Crystal record: La2CoSnO6 (P4/mmm)

La2CoSnO6 was derived from La2CoTiO6 (P4/mmm; itself made from LaTiO3 by substitution) by replacing Ti by Zr, then replacing Zr by Hf, then replacing Hf by Sn.

PBEsol: plane-wave DFT (VASP), gave the structure
PET-OMat-S: machine-learned potential, relaxed for itself

Computing times, on virtual CPUs of a shared server
Method | k-points | One run
PBEsol (VASP) | 8×8×4 | 4.2 min on 12 CPUs
PET-OMat-S | n/a | under 1 s on 1 CPU
One run is the wall time to compute the 10-atom cell from scratch, at fixed geometry with those k-points, plus any analysis of its bands, orbitals and charges, which differs between methods.

A machine-learned potential finds that this structure, once disturbed, distorts and gains at least 161 meV per atom. The density of states is a broadened average over interpolated bands, and can be 20% or more from the value at the Fermi level itself. PBEsol often misses the gap of magnetic compounds like this one. The spins were started parallel, and another order may lie lower.

Method | Formation energy (eV/atom) | Spin moment per atom (μB) | Volume per atom (Å³) | Density of states at E_F (states/eV per atom)
PBEsol | −2.363 | 0.06 | 12.29 | 0.16
PET-OMat-S | n/a | n/a | 13.14 | n/a

It has no band gap in PBEsol, and the states at the Fermi level are mainly Co d. With 11×11×6 k-points in place of 8×8×4, PBEsol gives a spin moment per atom of 0.09 μB and a density of states at E_F of 0.12 states/eV per atom.

At 0 K, PET-OMat-S finds it unstable, with imaginary vibration at the zone centre (down to 99i cm⁻¹).

The crystal is tetragonal (P4/mmm). Its primitive cell in POSCAR format:
La2CoSnO6
1.0
3.9356 0 0
0 3.9356 0
0 0 7.9363
O Sn Co La
6 1 1 2
Direct
0.5 0.5 0.7422
0 0.5 0
0.5 0 0
0.5 0.5 0.2578
0 0.5 0.5
0.5 0 0.5
0.5 0.5 0
0.5 0.5 0.5
0 0 0.7145
0 0 0.2855